Crystal record: PbAg2IrF8 (P2/m)

This crystal was modelled from BaAg2IrF8 (P2/m) by replacing Ba by Pb.

How was it computed?
We optimised the atoms and lattice with plane-wave r2SCAN in VASP, keeping the symmetry. We then ran optPBE-vdW (VASP) on the result. For comparison we relaxed it with PBEsol (VASP).

Computing times, on virtual CPUs of a shared Intel Xeon server
Method | k-points | One run
r2SCAN (VASP) | 7×4×6 | not given
r2SCAN (GPAW) | 7×4×6 | 11 min on 8 CPUs
PBEsol (VASP) | 7×4×6 | not given
optPBE-vdW (VASP) | 7×4×6 | not given
HSE06 (VASP) | 4×2×3 | not given
One run is the wall time to compute the 12-atom cell from scratch, at fixed geometry with those k-points, plus any analysis of its bands, orbitals and charges, which differs between methods.

A machine-learned potential finds that this structure, once disturbed, distorts and gains at least 9 meV per atom. r2SCAN often misses the gap of magnetic compounds like this one. optPBE-vdW is a nonlocal van der Waals functional whose exchange was fitted to molecular dimers. The density of states is a broadened average over interpolated bands, and can be 20% or more from the value at the Fermi level itself. The spins were started parallel, and another order may lie lower.

Where are the atoms?
The crystal is monoclinic (P2/m). Its primitive cell in POSCAR format:
PbAg2IrF8
1.0
0 -0.5572 4.227
7.5666 0 0
0 5.4961 0.0056
F Ag Pb Ir
8 2 1 1
Direct
0.0247 0 0.7518
0.9753 0 0.2482
0.1011 0.5 0.281
0.8989 0.5 0.719
0.4186 0.2997 0.7184
0.5814 0.7003 0.2816
0.5814 0.2997 0.2816
0.4186 0.7003 0.7184
0 0.2528 0
0 0.7472 0
0.5 0 0.5
0.5 0.5 0.5

What does the calculation predict?
Formation energy (eV/atom): r2SCAN gives −1.731, PBEsol gives −1.486
Spin moment per atom (μB): r2SCAN gives 0.08, PBEsol gives 0.08, optPBE-vdW gives 0.08
Volume per atom (Å³): r2SCAN gives 14.65, PBEsol gives 14.53
Density of states within 0.4 eV of E_F (states/eV per atom): r2SCAN gives 0.41, PBEsol gives 0.48, optPBE-vdW gives 0.49

It has no band gap in r2SCAN, and the states at the Fermi level are mainly Ir d, Ag d and F p. The machine-learned potential SevenNet-l3i5 has no result, as it relaxes the crystal to another structure.